Relaxed structures: Zr5TiN6

One point defect at a time was put into Zr5TiN6: Zr vacancy (site 2 of 3); Zr vacancy (site 3 of 3); Ti-on-Zr antisite (site 3 of 3). The perfect cell has 36 atoms. Its lattice was held, and the atoms relaxed.

Zr5TiN6 (C2/m), relaxed in r2SCAN:
{"group": "C2/m", "cell": {"a": 5.556, "b": 9.629, "c": 5.553, "beta": 109.47}, "sites": [["N", "4i", 0.2449, 0.5, 0.2541], ["N", "8j", 0.2449, 0.3364, 0.7447], ["Ti", "2d", 0, 0.5, 0.5], ["Zr", "2a", 0, 0, 0], ["Zr", "4g", 0, 0.3351, 0], ["Zr", "4h", 0, 0.1663, 0.5]]}

Zr5TiN6 (C2/m), relaxed in PBEsol:
{"group": "C2/m", "cell": {"a": 5.517, "b": 9.557, "c": 5.512, "beta": 109.49}, "sites": [["N", "4i", 0.2441, 0.5, 0.2543], ["N", "8j", 0.2443, 0.3369, 0.7442], ["Ti", "2d", 0, 0.5, 0.5], ["Zr", "2a", 0, 0, 0], ["Zr", "4g", 0, 0.3345, 0], ["Zr", "4h", 0, 0.1664, 0.5]]}

A neutral Zr vacancy (site 2 of 3) in Zr5TiN6 (C2/m), 36-atom cell, relaxed in r2SCAN:
35
Lattice="0.9246 -4.8146 5.2364 0.9246 4.8146 5.2364 -7.41 0 5.2319" pbc="T T T"
Zr -0.927 -1.605 2.617
Zr -0.927 1.58 2.617
Ti -3.732 -0.061 2.742
N -2.757 -1.556 3.896
N 0.019 0.009 3.916
Zr 0.917 -1.586 5.199
Zr -4.632 1.483 5.233
Zr -1.934 -0.04 5.254
Zr -1.846 3.229 5.272
N -0.948 -4.806 6.555
N -3.632 -3.326 6.641
N -6.506 -1.556 6.571
N -0.903 -1.581 6.583
N -3.709 0.054 6.618
N -6.468 1.593 6.554
N -0.922 1.575 6.563
Ti -5.531 -0.061 7.725
Zr -2.831 -1.595 7.812
Ti -0.002 0.084 7.854
Zr -5.508 3.22 7.891
Zr -2.79 1.671 7.951
N -1.871 -3.222 9.149
N -4.639 -1.586 9.146
N 0.898 -1.581 9.125
N -4.707 1.489 9.062
N 0.917 1.575 9.144
N -1.83 -0.018 9.15
Zr -6.405 4.774 10.449
Zr -3.707 0.061 10.47
Zr -6.424 1.627 10.464
Zr -0.99 1.627 10.475
N -2.775 -1.586 11.793
N -5.584 -0.018 11.789
Zr -4.625 1.671 12.988
N -3.706 0.054 14.322

A neutral Zr vacancy (site 2 of 3) in Zr5TiN6 (C2/m), 36-atom cell, relaxed in PBEsol:
35
Lattice="0.9174 -4.7786 5.1966 0.9174 4.7786 5.1966 -7.3576 0 5.193" pbc="T T T"
Zr -0.92 -1.59 2.598
Zr -0.92 1.572 2.598
Ti -3.697 -0.058 2.707
N -2.751 -1.545 3.873
N 0.027 0.006 3.883
Zr 0.912 -1.579 5.167
Zr -1.911 -0.034 5.212
Zr -4.599 1.49 5.194
Zr -1.836 3.199 5.225
N -0.95 -4.773 6.509
N -0.897 -1.562 6.535
N -6.448 -1.545 6.515
N -6.417 1.573 6.513
N -0.912 1.56 6.52
N -3.612 -3.295 6.584
N -3.695 0.046 6.563
Ti -5.502 -0.058 7.681
Zr -2.808 -1.586 7.755
Ti -0.003 0.064 7.794
Zr -5.473 3.193 7.83
Zr -2.769 1.653 7.881
N -4.669 1.484 9.001
N -1.864 -3.206 9.072
N -4.611 -1.567 9.071
N 0.891 -1.562 9.053
N -1.814 -0.012 9.078
N 0.906 1.56 9.068
Zr -3.682 0.056 10.391
Zr -6.389 1.616 10.385
Zr -0.975 1.616 10.397
Zr -6.37 4.745 10.373
N -2.752 -1.567 11.71
N -5.55 -0.012 11.703
Zr -4.594 1.653 12.901
N -3.669 0.046 14.219

A neutral Zr vacancy (site 3 of 3) in Zr5TiN6 (C2/m), 36-atom cell, relaxed in r2SCAN:
35
Lattice="0.9246 -4.8146 5.2364 0.9246 4.8146 5.2364 -7.41 0 5.2319" pbc="T T T"
N 0.038 0.029 3.901
N -2.78 1.577 3.923
N -5.476 -0.068 3.954
Zr -1.854 -0.043 5.235
Zr -4.629 -1.653 5.356
N -6.504 -1.501 6.512
N -0.927 1.577 6.547
N -3.635 -3.257 6.589
N -0.904 -1.577 6.57
N -3.745 0.029 6.569
N -6.459 1.589 6.56
N -3.688 3.22 6.571
N -0.94 4.808 6.553
Zr 0.003 -3.212 7.809
Ti 0.091 0.064 7.839
Zr 0.067 3.173 7.837
Ti -2.874 -4.751 7.868
Zr -2.85 -1.641 7.869
Ti -5.559 -0.123 7.851
Zr -2.785 1.603 7.898
N 0.905 -1.595 9.135
N -4.658 1.589 9.141
N 0.852 1.557 9.117
N -1.878 3.237 9.136
N -4.613 -1.501 9.19
N -1.843 -0.006 9.153
Zr -6.488 -1.653 10.346
Zr -3.762 -3.228 10.405
Zr -0.929 -1.555 10.471
Zr -6.431 1.586 10.533
Zr -0.929 1.592 10.471
Zr -3.726 0.06 10.589
N -5.641 -0.068 11.748
Zr -4.634 -1.522 13.087
Zr -5.542 0.06 15.585

A neutral Zr vacancy (site 3 of 3) in Zr5TiN6 (C2/m), 36-atom cell, relaxed in PBEsol:
35
Lattice="0.9174 -4.7786 5.1966 0.9174 4.7786 5.1966 -7.3576 0 5.193" pbc="T T T"
N -5.439 -0.058 3.915
N 0.044 0.023 3.87
N -2.766 1.558 3.885
Zr -1.841 -0.034 5.195
Zr -4.594 -1.639 5.302
N -3.62 -3.234 6.546
N -0.899 -1.565 6.519
N -6.448 -1.494 6.477
N -3.725 0.023 6.521
N -6.412 1.573 6.513
N -0.916 1.558 6.506
N -3.661 3.204 6.526
N -0.939 4.773 6.505
Ti -2.841 -4.722 7.804
Zr 0.003 -3.188 7.758
Zr -2.82 -1.625 7.808
Ti -5.52 -0.108 7.792
Ti 0.076 0.057 7.783
Zr -2.767 1.591 7.83
Zr 0.055 3.153 7.779
N 0.855 1.545 9.041
N 0.896 -1.574 9.061
N -4.592 -1.494 9.107
N -1.826 -0.005 9.082
N -4.627 1.573 9.07
N -1.866 3.214 9.068
Zr -3.731 -3.197 10.332
Zr -6.445 -1.639 10.282
Zr -0.923 -1.555 10.392
Zr -6.391 1.582 10.449
Zr -0.923 1.578 10.392
Zr -3.699 0.054 10.497
N -5.601 -0.058 11.669
Zr -4.602 -1.517 12.989
Zr -5.506 0.054 15.48

A neutral Ti-on-Zr antisite (site 3 of 3) in Zr5TiN6 (C2/m), 36-atom cell, relaxed in r2SCAN:
36
Lattice="0.9246 -4.8146 5.2364 0.9246 4.8146 5.2364 -7.41 0 5.2319" pbc="T T T"
Zr -0.901 -1.618 2.623
N 0.039 0.011 3.908
N -2.795 1.577 3.902
Zr -1.854 -0.012 5.235
Zr -4.632 -1.603 5.261
N -6.447 -1.604 6.593
N -0.903 -1.572 6.576
N -3.746 0.011 6.562
N -6.461 1.577 6.57
N -0.912 1.577 6.567
N -3.691 3.233 6.569
N -0.956 4.81 6.568
Ti -2.813 -4.787 7.846
Zr -0.002 -3.214 7.845
Zr -2.806 -1.618 7.847
Ti -5.559 -0.05 7.851
Ti 0.031 0.027 7.86
Zr -2.78 1.601 7.861
N -4.613 -4.787 9.115
N -4.67 -1.604 9.109
N 0.909 -1.582 9.138
N -1.826 -0.005 9.138
N -4.656 1.577 9.132
N 0.95 1.571 9.112
N -1.879 3.243 9.13
Zr -3.727 -3.225 10.443
Zr -6.485 -1.603 10.441
Zr -0.929 -1.578 10.471
Zr -3.713 0.014 10.494
Zr -6.466 1.59 10.496
Zr -0.929 1.589 10.471
N -5.58 0.028 11.824
N -2.808 1.571 11.831
Zr -4.634 -1.572 13.087
Ti -4.634 1.602 13.087
Zr -5.555 0.014 15.68

A neutral Ti-on-Zr antisite (site 3 of 3) in Zr5TiN6 (C2/m), 36-atom cell, relaxed in PBEsol:
36
Lattice="0.9174 -4.7786 5.1966 0.9174 4.7786 5.1966 -7.3576 0 5.193" pbc="T T T"
Zr -0.898 -1.604 2.601
Zr -0.919 1.591 2.593
N 0.043 0.006 3.877
Zr -4.604 -1.591 5.213
Zr -1.841 -0.006 5.195
N -0.897 -1.557 6.527
N -3.725 0.006 6.514
N -6.415 1.56 6.523
N -0.901 1.559 6.525
N -3.663 3.217 6.522
N -0.957 4.775 6.518
N -6.395 -1.594 6.552
Ti -2.789 -4.76 7.791
Ti -5.52 -3.186 7.792
Zr -2.784 -1.604 7.79
Ti -5.52 -0.036 7.792
Ti 0.025 0.019 7.796
Zr -2.762 1.591 7.798
N -4.58 -4.743 9.04
N -4.644 -1.594 9.032
N 0.943 1.556 9.042
N -1.863 -3.219 9.062
N 0.898 -1.562 9.065
N -1.808 -0.003 9.069
N -4.624 1.56 9.061
N -1.867 3.221 9.061
Zr -6.431 -4.77 10.372
Zr -3.697 -3.195 10.369
Zr -6.435 -1.591 10.371
Zr -0.923 -1.577 10.392
Zr -3.691 0.008 10.409
Zr -6.425 1.583 10.412
Zr -0.923 1.581 10.392
N -5.542 0.035 11.741
N -2.79 1.556 11.742
Zr -4.602 -1.567 12.989
